Crystal record: RbLaF4 (R-3m)

The starting structure is that of SrF2 (Fm-3m), with Sr replaced by equal parts of Rb and La in one ordered arrangement.

Method
Structure relaxed by LDA in the program Quantum ESPRESSO. Relaxed separately: the machine-learned potential PET-MAD-S 1.6+D3(BJ).

Computing times, on virtual CPUs of a shared server
Method | k-points | One run
LDA (Quantum ESPRESSO) | 7×7×7 | 96 s on 4 CPUs
HSE06@PBE (GPAW) | 4×4×4 | not given
PET-MAD-S 1.6+D3(BJ) | n/a | under 1 s on 1 CPU
One run is the wall time to compute the 6-atom cell from scratch, at fixed geometry with those k-points, plus any analysis of its bands, orbitals and charges, which differs between methods.

A review of the runs doubts the band gap from HSE06@PBE (GPAW), as the result may have an error that comes from the set-up or the analysis.

Structure
The crystal is trigonal, R-3m (No. 166, hexagonal axes), with a = 4.152 Å, c = 21.312 Å. Its sites are F 6c (0, 0, 0.1422), 6c (0, 0, 0.3943); Rb 3a (0, 0, 0); La 3b (0, 0, 1/2). Rb has 8 F at 2.73 to 3.03 Å; La has 8 F at 2.25 to 2.45 Å.

Stability
At 0 K, local-orbital PBEsol+D3(BJ) in the program SIESTA finds no imaginary vibration at the zone centre.

Properties
Property | LDA | PET-MAD-S 1.6+D3(BJ)
Band gap (eV) | 6.58 | n/a
Formation energy (eV/atom) | −3.900 | −4.033
Volume per atom (Å³) | 17.68 | 18.72
Bulk modulus (GPa) | n/a | 49
Shear modulus (GPa) | n/a | 26
Highest TO phonon at Γ (cm⁻¹) | n/a | 415

In LDA the valence edge is mainly F p.